AlB4N4Sb (Cm)

AlB4N4Sb was built from AlB4N4P (Cm; itself made from BN by substitution) by replacing P by Sb.

Structure relaxed by rev-vdW-DF2 in the program VASP.

Computing times, on virtual CPUs of a shared server
Method | k-points | One run
rev-vdW-DF2 (VASP) | 11×6×11 | 2.8 min on 4 CPUs
TPSS (VASP) | 11×6×11 | 3.5 min on 6 CPUs
One run is the wall time to compute the 10-atom cell from scratch, at fixed geometry with those k-points, plus any analysis of its bands, orbitals and charges, which differs between methods.

A machine-learned potential finds that this structure, once disturbed, distorts and gains at least 189 meV per atom. The density of states is a broadened average over interpolated bands, and can be 20% or more from the value at the Fermi level itself.

The crystal is monoclinic (Cm). Its primitive cell in fractional coordinates:
a, b, c = 2.686, 5.756, 9.262 Å; α, β, γ = 104.54°, 98.34°, 90°
B 0.0207 0.0124 0.0414
B 0.443 0.6656 0.8859
B 0.5961 0.3672 0.1922
B 0.7741 0.1679 0.5481
N 0.2551 0.0639 0.5103
N 0.4946 0.8941 0.9892
N 0.6474 0.5963 0.2948
N 0.0705 0.2463 0.141
Al 0.2024 0.7375 0.4048
Sb 0.8313 0.5759 0.6626

Property | rev-vdW-DF2
Formation energy (eV/atom) | −0.468
Volume per atom (Å³) | 13.71
Density of states at E_F (states/eV per atom) | 0.14

It has no band gap in rev-vdW-DF2, and the states at the Fermi level are mainly B p and N p. Local-orbital LDA in the program CP2K has no result, as its relaxation didn't settle in 14 steps.